Relaxed structures: Mg2Zn3O5

In Mg2Zn3O5, one O atom in 15 (site 2 of 5) was replaced by N, S or Cl. All runs used one cell of 30 atoms, in which the atoms and the lattice relaxed.

N substituting for O (site 2 of 5) in Mg2Zn3O5 (R3m), 1 in 15, spin-polarized, relaxed in PBE (VASP):
30
Lattice="0 -5.662 0.0002 -4.9034 2.831 -0.0004 1.6336 -0.9432 -13.31" pbc="T T T"
O -1.626 -4.711 -12.661
O -3.271 -1.898 -12.661
O -0.011 -1.881 -12.661
Zn 0.043 -1.912 -10.646
Zn -3.27 -1.837 -10.645
Zn -1.678 0.92 -10.645
O -1.635 -2.83 -9.989
N -3.27 0 -9.971
O -0.001 0 -9.989
Mg -1.634 -2.831 -7.972
Mg 0 0 -7.972
Mg -3.269 0 -7.908
O -3.269 -3.76 -7.33
O -0.013 -3.782 -7.33
O -1.622 -0.951 -7.33
Zn -3.268 -3.766 -5.332
Zn -0.007 -3.779 -5.332
Zn -1.628 -0.947 -5.332
O -3.269 -1.882 -4.632
O 0.004 -1.89 -4.635
O -1.639 0.941 -4.632
Mg -3.269 -1.886 -2.64
Mg 0.001 -1.888 -2.645
Mg -1.636 0.943 -2.64
O -1.633 -2.83 -2.026
O -3.27 0.001 -2.024
O 0 -0.001 -2.026
Zn -1.627 -2.826 -0.023
Zn -3.277 0.005 -0.021
Zn 0 -0.009 -0.023

S substituting for O (site 2 of 5) in Mg2Zn3O5 (R3m), 1 in 15, relaxed in PBE (VASP):
30
Lattice="-0.0004 -5.7343 0.0004 -4.9654 2.8668 -0.0008 1.6535 -0.9547 -13.4512" pbc="T T T"
O -1.618 -4.753 -12.875
O -3.314 -1.957 -12.875
O -0.04 -1.889 -12.875
Zn -1.47 -4.669 -10.867
Zn -3.313 -2.127 -10.867
Zn -0.187 -1.803 -10.866
O -1.657 -2.866 -10.062
S -3.311 0 -10.093
O -0.002 0.001 -10.062
Mg -1.656 -2.866 -8.034
Mg -0.001 0 -8.034
Mg -3.312 0.001 -7.702
O -3.311 -3.78 -7.338
O -0.038 -3.845 -7.338
O -1.621 -0.976 -7.338
Zn -3.309 -3.782 -5.334
Zn -0.035 -3.845 -5.334
Zn -1.624 -0.974 -5.334
O -3.311 -1.889 -4.66
O 0.019 -1.923 -4.677
O -1.675 0.945 -4.66
Mg -3.31 -1.906 -2.662
Mg 0.004 -1.914 -2.686
Mg -1.66 0.953 -2.662
O -1.648 -2.863 -2.082
O -3.318 0.004 -2.07
O 0 -0.009 -2.082
Zn -1.624 -2.849 -0.074
Zn -3.342 0.018 -0.066
Zn 0 -0.036 -0.074

Cl substituting for O (site 2 of 5) in Mg2Zn3O5 (R3m), 1 in 15, relaxed in PBE (VASP):
30
Lattice="-0.0012 -5.755 0.0011 -4.9822 2.8765 -0.0022 1.6562 -0.9562 -13.5051" pbc="T T T"
O -1.642 -4.779 -12.902
O -3.328 -1.945 -12.903
O -0.026 -1.904 -12.902
Zn -1.339 -4.605 -10.976
Zn -3.326 -2.294 -10.977
Zn -0.33 -1.728 -10.976
O -1.665 -2.875 -10.062
Cl -3.325 0.001 -10.098
O -0.004 0.002 -10.062
Mg -1.664 -2.876 -8.009
Mg -0.003 0.001 -8.009
Mg -3.326 0.001 -7.626
O -0.032 -3.852 -7.387
O -3.325 -3.803 -7.388
O -1.637 -0.974 -7.388
Zn -0.04 -3.858 -5.335
Zn -3.324 -3.792 -5.336
Zn -1.628 -0.978 -5.336
O -3.325 -1.894 -4.697
O 0.018 -1.929 -4.707
O -1.684 0.948 -4.697
Mg -3.322 -1.914 -2.694
Mg 0.004 -1.921 -2.708
Mg -1.666 0.956 -2.694
O -1.657 -2.875 -2.1
O -3.327 0.002 -2.088
O 0 -0.006 -2.1
Zn -1.639 -2.865 -0.105
Zn -3.344 0.012 -0.098
Zn 0.001 -0.026 -0.105
